Relaxed structures: WO3

In WO3, a fraction x of the W atoms was replaced by Mo. Every composition used one cell of 16 atoms with 4 of these sites, and the atoms and the lattice relaxed.

WO3 (P21/c), relaxed in BEEF-vdW (VASP):
{"group": "P2_1/c", "cell": {"a": 5.401, "b": 5.332, "c": 7.849, "beta": 90.41}, "sites": [["O", "4e", 0.009, 0.5087, 0.2793], ["O", "4e", 0.2506, 0.1929, 0.5039], ["O", "4e", 0.4848, 0.5146, 0.7206], ["W", "4e", 0.2516, 0.2309, 0.7838]]}

MoW3O12 (P1), relaxed in BEEF-vdW (VASP):
16
Lattice="5.3906 0.0094 0.0542 0.0094 5.3166 -0.0053 -0.1284 -0.0078 7.8705" pbc="T T T"
O 4.034 1.661 0.07
O -0.012 0.026 1.743
W 1.336 4.074 1.69
O 2.728 5.266 1.752
O 2.598 2.607 2.23
W 4.015 1.428 2.279
O 5.331 2.701 2.27
O 1.312 4.311 3.935
O 3.997 1.032 4.011
Mo 1.236 3.844 5.609
O 2.477 2.554 5.68
O 5.152 2.833 5.692
O 0.07 0.161 6.148
W 3.963 1.194 6.223
O 2.74 5.199 6.174
O 1.197 3.657 7.851

MoW3O12 (P1), relaxed in r2SCAN (our DFT code):
16
Lattice="5.2838 0.0032 -0.0006 0.0033 5.1764 -0.0055 -0.2037 -0.0078 7.7448" pbc="T T T"
O 3.968 1.662 0.046
W 1.263 3.947 1.634
O 2.44 0.158 1.673
O 5.042 4.996 1.667
W 3.929 1.366 2.22
O 0.144 2.409 2.207
O 2.739 2.748 2.207
O 1.211 4.251 3.835
O 3.877 0.947 3.921
O 2.314 2.42 5.525
O 4.915 2.804 5.525
Mo 1.143 3.769 5.493
O 0.072 0.21 6.087
W 3.834 1.183 6.1
O 2.67 4.999 6.073
O 1.107 3.507 7.695

MoW3O12 (P1), relaxed in HSE06 (our DFT code):
16
Lattice="5.3153 0.0049 0.0572 0.005 5.295 -0.0055 -0.1215 -0.0079 7.8058" pbc="T T T"
O 3.987 1.513 0.073
W 1.304 4.077 1.685
O 2.602 0.024 1.844
O 5.226 5.238 1.864
O 0.031 2.591 2.1
O 2.648 2.672 2.126
W 3.964 1.436 2.256
O 1.268 4.151 3.9
O 3.935 1.16 3.979
Mo 1.226 3.815 5.579
O 2.492 2.592 5.724
O 5.123 2.768 5.751
O 0.026 0.11 6.006
O 2.646 5.229 6.024
W 3.906 1.173 6.163
O 1.206 3.784 7.785

MoW3O12 (P1), relaxed in HISS (our DFT code):
16
Lattice="5.2985 -0.0009 0.0622 -0.0009 5.2835 -0.0054 -0.1131 -0.0077 7.7249" pbc="T T T"
O 3.97 1.498 0.079
W 1.296 4.08 1.678
O 2.629 -0.002 1.833
O 5.241 5.259 1.855
O 0.002 2.62 2.072
O 2.611 2.643 2.105
W 3.942 1.441 2.226
O 3.923 1.163 3.945
O 1.267 4.131 3.86
Mo 1.231 3.791 5.531
O 2.503 2.595 5.672
O 5.129 2.733 5.704
O 0.008 0.083 5.939
O 2.616 5.227 5.96
W 3.899 1.153 6.092
O 1.207 3.784 7.703

MoWO6 (P-1), relaxed in PBEsol (our DFT code):
{"group": "P-1", "cell": {"a": 5.231, "b": 5.298, "c": 7.774, "alpha": 88.99, "beta": 89.79, "gamma": 89.85}, "sites": [["Mo", "2i", 0.228, 0.2442, 0.787], ["O", "2i", 0.0265, 0.5269, 0.2222], ["O", "2i", 0.032, 0.9654, 0.778], ["O", "2i", 0.1968, 0.2486, 0.5064], ["O", "2i", 0.3001, 0.2472, 0.0053], ["O", "2i", 0.4679, 0.9634, 0.2762], ["O", "2i", 0.4721, 0.5274, 0.7247], ["W", "2i", 0.2711, 0.2463, 0.2862]]}

MoWO6 (P-1), relaxed in BEEF-vdW (VASP):
{"group": "P-1", "cell": {"a": 5.27, "b": 5.361, "c": 7.968, "alpha": 88.86, "beta": 89.77, "gamma": 89.76}, "sites": [["Mo", "2i", 0.2301, 0.2436, 0.7909], ["O", "2i", 0.0198, 0.5254, 0.2173], ["O", "2i", 0.035, 0.9683, 0.7839], ["O", "2i", 0.1849, 0.2477, 0.5034], ["O", "2i", 0.3111, 0.2475, 0.0017], ["O", "2i", 0.4648, 0.965, 0.2807], ["O", "2i", 0.4785, 0.527, 0.7195], ["W", "2i", 0.2684, 0.2463, 0.2897]]}

MoWO6 (P-1), relaxed in r2SCAN (our DFT code):
{"group": "P-1", "cell": {"a": 5.149, "b": 5.273, "c": 7.788, "alpha": 88.32, "beta": 89.78, "gamma": 89.8}, "sites": [["Mo", "2i", 0.2326, 0.2426, 0.7916], ["O", "2i", 0.031, 0.5329, 0.2123], ["O", "2i", 0.0415, 0.9577, 0.7883], ["O", "2i", 0.1745, 0.2475, 0.5062], ["O", "2i", 0.3227, 0.2469, 0.0048], ["O", "2i", 0.4577, 0.9555, 0.286], ["O", "2i", 0.4676, 0.535, 0.7142], ["W", "2i", 0.2664, 0.2453, 0.2909]]}

MoWO6 (P-1), relaxed in HSE06 (our DFT code):
{"group": "P-1", "cell": {"a": 5.265, "b": 5.298, "c": 7.868, "alpha": 89.54, "beta": 89.77, "gamma": 89.81}, "sites": [["Mo", "2i", 0.2259, 0.2454, 0.7885], ["O", "2i", 0.0103, 0.5155, 0.228], ["O", "2i", 0.0255, 0.9777, 0.7725], ["O", "2i", 0.2101, 0.2488, 0.5039], ["O", "2i", 0.2864, 0.2484, 0.0019], ["O", "2i", 0.4744, 0.9747, 0.2698], ["O", "2i", 0.4881, 0.5164, 0.7304], ["W", "2i", 0.2726, 0.2476, 0.2878]]}

MoWO6 (P-1), relaxed in HISS (our DFT code):
{"group": "P-1", "cell": {"a": 5.27, "b": 5.294, "c": 7.753, "alpha": 89.81, "beta": 89.75, "gamma": 89.99}, "sites": [["Mo", "2i", 0.221, 0.2485, 0.7868], ["O", "2i", 0.0021, 0.5053, 0.2275], ["O", "2i", 0.0129, 0.989, 0.7722], ["O", "2i", 0.2107, 0.25, 0.5044], ["O", "2i", 0.2851, 0.2491, 0.0023], ["O", "2i", 0.4881, 0.9877, 0.2702], ["O", "2i", 0.4968, 0.5041, 0.7305], ["W", "2i", 0.277, 0.2486, 0.286]]}

Mo3WO12 (P1), relaxed in PBEsol (our DFT code):
16
Lattice="5.3272 -0.0008 0.0531 -0.0009 5.248 0.0047 -0.1271 0.0066 7.7333" pbc="T T T"
O 4.017 1.62 0.081
O 2.519 0.116 1.71
Mo 1.279 4.099 1.659
O 5.143 5.11 1.736
O 0.119 2.484 2.183
O 2.745 2.737 2.201
Mo 3.982 1.47 2.277
O 1.249 4.247 3.83
O 3.916 0.984 3.94
W 1.243 3.821 5.537
O -0.087 2.595 5.564
O 2.629 2.659 5.594
O 2.513 0.041 6.07
Mo 3.894 1.196 6.138
O 5.217 5.225 6.1
O 1.216 3.63 7.711

Mo3WO12 (P1), relaxed in BEEF-vdW (VASP):
16
Lattice="5.3824 -0.004 0.0324 -0.004 5.2857 0.0061 -0.1608 0.0085 7.9727" pbc="T T T"
O 4.06 1.667 0.036
O 2.508 0.099 1.728
Mo 1.274 4.109 1.669
O 5.168 5.084 1.742
O 0.131 2.442 2.276
O 2.796 2.739 2.281
Mo 4.02 1.46 2.365
O 3.951 0.954 4.015
O 1.245 4.316 3.97
O 2.54 2.629 5.739
O 5.182 2.727 5.749
W 1.219 3.874 5.673
O -0.054 0.093 6.254
Mo 3.923 1.225 6.345
O 2.598 5.281 6.275
O 1.182 3.624 7.973

Mo3WO12 (P1), relaxed in HSE06 (our DFT code):
16
Lattice="5.3118 -0.0017 0.0575 -0.0018 5.2785 0.0064 -0.1215 0.009 7.8468" pbc="T T T"
O 3.998 1.533 0.059
Mo 1.28 4.128 1.676
O 2.548 0.048 1.796
O 5.169 5.149 1.831
O 0.079 2.509 2.154
O 2.704 2.685 2.172
Mo 3.967 1.484 2.322
O 1.26 4.182 3.91
O 3.916 1.087 3.98
W 1.238 3.838 5.61
O 2.58 2.663 5.746
O 5.188 2.679 5.766
O -0.067 0.048 6.068
O 2.555 0.032 6.1
Mo 3.892 1.194 6.241
O 1.203 3.749 7.849

Mo3WO12 (P1), relaxed in HISS (our DFT code):
16
Lattice="5.2953 -0.0008 0.0585 -0.0008 5.2708 0.0065 -0.1187 0.0092 7.7465" pbc="T T T"
O 3.982 1.517 0.062
Mo 1.278 4.143 1.668
O 2.541 0.057 1.781
O 5.161 5.157 1.814
O 0.073 2.52 2.118
O 2.696 2.689 2.14
Mo 3.956 1.503 2.283
O 3.907 1.099 3.932
O 1.258 4.163 3.856
W 1.236 3.812 5.552
O 2.573 2.648 5.677
O 5.175 2.665 5.701
O -0.067 0.039 5.985
O 2.552 0.022 6.016
Mo 3.881 1.172 6.152
O 1.205 3.756 7.747

MoO3 (P21/c), relaxed in PBEsol (our DFT code):
{"group": "P2_1/c", "cell": {"a": 5.292, "b": 5.204, "c": 7.791, "beta": 91.27}, "sites": [["Mo", "4e", 0.2434, 0.7238, 0.7094], ["O", "4e", 0.039, 0.0353, 0.7815], ["O", "4e", 0.2471, 0.6908, 0.9947], ["O", "4e", 0.4699, 0.0283, 0.2197]]}

MoO3 (P21/c), relaxed in BEEF-vdW (VASP):
{"group": "P2_1/c", "cell": {"a": 5.359, "b": 5.253, "c": 8.052, "beta": 91.29}, "sites": [["Mo", "4e", 0.243, 0.7277, 0.7051], ["O", "4e", 0.0361, 0.0408, 0.7855], ["O", "4e", 0.2468, 0.682, 0.9991], ["O", "4e", 0.4708, 0.0183, 0.2161]]}

MoO3 (P21/c), relaxed in r2SCAN (our DFT code):
{"group": "P2_1/c", "cell": {"a": 5.275, "b": 5.124, "c": 7.819, "beta": 91.88}, "sites": [["Mo", "4e", 0.2419, 0.729, 0.7047], ["O", "4e", 0.0461, 0.0452, 0.7909], ["O", "4e", 0.2464, 0.6696, 0.9952], ["O", "4e", 0.4637, 0.0313, 0.2103]]}

MoO3 (P21/c), relaxed in HSE06 (our DFT code):
{"group": "P2_1/c", "cell": {"a": 5.299, "b": 5.258, "c": 7.91, "beta": 90.55}, "sites": [["Mo", "4e", 0.2455, 0.7222, 0.7084], ["O", "4e", 0.0241, 0.0276, 0.7749], ["O", "4e", 0.2482, 0.706, 0.9985], ["O", "4e", 0.4832, 0.0088, 0.2261]]}

MoO3 (P21/c), relaxed in HISS (our DFT code):
{"group": "P2_1/c", "cell": {"a": 5.296, "b": 5.269, "c": 7.762, "beta": 90.33}, "sites": [["Mo", "4e", 0.2473, 0.7158, 0.7107], ["O", "4e", 0.0152, 0.0171, 0.7745], ["O", "4e", 0.2492, 0.7079, 0.9979], ["O", "4e", 0.4902, 0.0053, 0.2261]]}
